Relaxed structures: Co2Ni3Al5

In Co2Ni3Al5, every Ni atom was replaced by Ru or Pt. Each began in the structure of Co2Ni3Al5, and the atoms and the lattice relaxed within its symmetry.

Co2Pt3Al5 (Cmmm), held on the lattice of Co2Ni3Al5, spin-polarized, relaxed in PBEsol:
{"group": "Cmmm", "cell": {"a": 4.041, "b": 20.235, "c": 2.823}, "sites": [["Al", "2c", 0, 0.5, 0.5], ["Al", "4j", 0, 0.1075, 0.5], ["Al", "4j", 0, 0.2922, 0.5], ["Co", "4i", 0, 0.2012, 0], ["Pt", "2a", 0, 0, 0], ["Pt", "4i", 0, 0.3939, 0]]}
